Relaxed structures: W2MoNbS8

In W2MoNbS8, one W atom in 6 was replaced by Fe or Sb. All runs used one cell of 36 atoms, in which the atoms and the lattice relaxed.

Fe substituting for W in W2MoNbS8 (P-6m2), 1 in 6, spin-polarized, relaxed in PBE+D3(BJ) (VASP):
{"group": "P31m", "cell": {"a": 5.517, "c": 23.853}, "sites": [["Fe", "1a", 0, 0, 0.2493], ["Mo", "3c", 0, 0.3335, 0.4982], ["Nb", "3c", 0, 0.3335, 0.0023], ["S", "1a", 0, 0, 0.0694], ["S", "1a", 0, 0, 0.4334], ["S", "1a", 0, 0, 0.5634], ["S", "1a", 0, 0, 0.9351], ["S", "2b", "1/3", "2/3", 0.0698], ["S", "2b", "1/3", "2/3", 0.4331], ["S", "2b", "1/3", "2/3", 0.5634], ["S", "2b", "1/3", "2/3", 0.9352], ["S", "3c", 0, 0.3209, 0.1859], ["S", "3c", 0, 0.321, 0.312], ["S", "3c", 0, 0.3333, 0.8159], ["S", "3c", 0, 0.3333, 0.6849], ["W", "1a", 0, 0, 0.7504], ["W", "2b", "1/3", "2/3", 0.249], ["W", "2b", "1/3", "2/3", 0.7504]]}

Sb substituting for W in W2MoNbS8 (P-6m2), 1 in 6, relaxed in PBE+D3(BJ) (VASP):
{"group": "P31m", "cell": {"a": 5.604, "c": 23.934}, "sites": [["Mo", "3c", 0, 0.3332, 0.5], ["Nb", "3c", 0, 0.333, 0.0004], ["S", "1a", 0, 0, 0.067], ["S", "1a", 0, 0, 0.4356], ["S", "1a", 0, 0, 0.5642], ["S", "1a", 0, 0, 0.934], ["S", "2b", "1/3", "2/3", 0.0666], ["S", "2b", "1/3", "2/3", 0.4359], ["S", "2b", "1/3", "2/3", 0.5642], ["S", "2b", "1/3", "2/3", 0.9341], ["S", "3c", 0, 0.3333, 0.6853], ["S", "3c", 0, 0.3334, 0.8144], ["S", "3c", 0, 0.3644, 0.3169], ["S", "3c", 0, 0.3662, 0.1827], ["Sb", "1a", 0, 0, 0.2492], ["W", "1a", 0, 0, 0.7499], ["W", "2b", "1/3", "2/3", 0.2499], ["W", "2b", "1/3", "2/3", 0.7499]]}
